Relaxed structures: ScAsTe

In ScAsTe, every Sc atom was replaced by Y, La or Lu. Each began in the structure of ScAsTe, and the atoms and the lattice relaxed within its symmetry.

ScAsTe (P4/nmm), relaxed in PBEsol (our DFT code):
{"group": "P4/nmm", "origin": 2, "cell": {"a": 3.88, "c": 8.51}, "sites": [["As", "2a", 0.25, 0.75, 0], ["Sc", "2c", 0.25, 0.25, 0.75], ["Te", "2c", 0.25, 0.25, 0.3718]]}

ScAsTe (P4/nmm), relaxed in BEEF-vdW (VASP):
{"group": "P4/nmm", "origin": 2, "cell": {"a": 3.948, "c": 8.77}, "sites": [["As", "2a", 0.25, 0.75, 0], ["Sc", "2c", 0.25, 0.25, 0.753], ["Te", "2c", 0.25, 0.25, 0.3682]]}

ScAsTe (P4/nmm), relaxed in AM05 (VASP):
{"group": "P4/nmm", "origin": 2, "cell": {"a": 3.88, "c": 8.512}, "sites": [["As", "2a", 0.25, 0.75, 0], ["Sc", "2c", 0.25, 0.25, 0.7501], ["Te", "2c", 0.25, 0.25, 0.372]]}

YAsTe (P4/nmm), relaxed in PBEsol (our DFT code):
{"group": "P4/nmm", "origin": 2, "cell": {"a": 4.02, "c": 8.945}, "sites": [["As", "2a", 0.25, 0.75, 0], ["Te", "2c", 0.25, 0.25, 0.3757], ["Y", "2c", 0.25, 0.25, 0.747]]}

YAsTe (P4/nmm), relaxed in AM05 (VASP):
{"group": "P4/nmm", "origin": 2, "cell": {"a": 4.019, "c": 8.948}, "sites": [["As", "2a", 0.25, 0.75, 0], ["Te", "2c", 0.25, 0.25, 0.3757], ["Y", "2c", 0.25, 0.25, 0.7473]]}

YAsTe (P4/nmm), relaxed in r2SCAN (VASP):
{"group": "P4/nmm", "origin": 2, "cell": {"a": 4.067, "c": 9.166}, "sites": [["As", "2a", 0.25, 0.75, 0], ["Te", "2c", 0.25, 0.25, 0.3725], ["Y", "2c", 0.25, 0.25, 0.7482]]}

YAsTe (P4/nmm), relaxed in HSE06 (our DFT code):
{"group": "P4/nmm", "origin": 2, "cell": {"a": 4.038, "c": 9.151}, "sites": [["As", "2a", 0.25, 0.75, 0], ["Te", "2c", 0.25, 0.25, 0.376], ["Y", "2c", 0.25, 0.25, 0.7445]]}

LaAsTe (P4/nmm), unstable to distortion according to a learned potential, relaxed in AM05 (VASP):
{"group": "P4/nmm", "origin": 2, "cell": {"a": 4.2, "c": 9.275}, "sites": [["As", "2a", 0.25, 0.75, 0], ["La", "2c", 0.25, 0.25, 0.7434], ["Te", "2c", 0.25, 0.25, 0.3757]]}

LaAsTe (P4/nmm), unstable to distortion according to a learned potential, relaxed in r2SCAN (VASP):
{"group": "P4/nmm", "origin": 2, "cell": {"a": 4.258, "c": 9.48}, "sites": [["As", "2a", 0.25, 0.75, 0], ["La", "2c", 0.25, 0.25, 0.7431], ["Te", "2c", 0.25, 0.25, 0.374]]}

LaAsTe (P4/nmm), unstable to distortion according to a learned potential, relaxed in HSE06 (our DFT code):
{"group": "P4/nmm", "origin": 2, "cell": {"a": 4.21, "c": 9.556}, "sites": [["As", "2a", 0.25, 0.75, 0], ["La", "2c", 0.25, 0.25, 0.7411], ["Te", "2c", 0.25, 0.25, 0.3776]]}

LuAsTe (P4/nmm), relaxed in BEEF-vdW (VASP):
{"group": "P4/nmm", "origin": 2, "cell": {"a": 4.049, "c": 9.04}, "sites": [["As", "2a", 0.25, 0.75, 0], ["Lu", "2c", 0.25, 0.25, 0.7504], ["Te", "2c", 0.25, 0.25, 0.3711]]}

LuAsTe (P4/nmm), relaxed in AM05 (VASP):
{"group": "P4/nmm", "origin": 2, "cell": {"a": 3.967, "c": 8.765}, "sites": [["As", "2a", 0.25, 0.75, 0], ["Lu", "2c", 0.25, 0.25, 0.7486], ["Te", "2c", 0.25, 0.25, 0.3747]]}

LuAsTe (P4/nmm), relaxed in r2SCAN (VASP):
{"group": "P4/nmm", "origin": 2, "cell": {"a": 4.007, "c": 8.994}, "sites": [["As", "2a", 0.25, 0.75, 0], ["Lu", "2c", 0.25, 0.25, 0.7501], ["Te", "2c", 0.25, 0.25, 0.3713]]}

LuAsTe (P4/nmm), relaxed in HSE06 (our DFT code):
{"group": "P4/nmm", "origin": 2, "cell": {"a": 3.993, "c": 9.005}, "sites": [["As", "2a", 0.25, 0.75, 0], ["Lu", "2c", 0.25, 0.25, 0.7456], ["Te", "2c", 0.25, 0.25, 0.3752]]}

YAsTe (P4/nmm), held on the lattice of ScAsTe, relaxed in PBEsol (our DFT code):
{"group": "P4/nmm", "origin": 2, "cell": {"a": 3.88, "c": 8.51}, "sites": [["As", "2a", 0.25, 0.75, 0], ["Te", "2c", 0.25, 0.25, 0.3791], ["Y", "2c", 0.25, 0.25, 0.7462]]}

YAsTe (P4/nmm), held on the lattice of ScAsTe, relaxed in AM05 (VASP):
{"group": "P4/nmm", "origin": 2, "cell": {"a": 3.88, "c": 8.511}, "sites": [["As", "2a", 0.25, 0.75, 0], ["Te", "2c", 0.25, 0.25, 0.3792], ["Y", "2c", 0.25, 0.25, 0.7463]]}

YAsTe (P4/nmm), held on the lattice of ScAsTe, relaxed in r2SCAN (VASP):
{"group": "P4/nmm", "origin": 2, "cell": {"a": 3.916, "c": 8.767}, "sites": [["As", "2a", 0.25, 0.75, 0], ["Te", "2c", 0.25, 0.25, 0.378], ["Y", "2c", 0.25, 0.25, 0.7468]]}

YAsTe (P4/nmm), held on the lattice of ScAsTe, relaxed in HSE06 (our DFT code):
{"group": "P4/nmm", "origin": 2, "cell": {"a": 3.897, "c": 8.68}, "sites": [["As", "2a", 0.25, 0.75, 0], ["Te", "2c", 0.25, 0.25, 0.3803], ["Y", "2c", 0.25, 0.25, 0.7443]]}
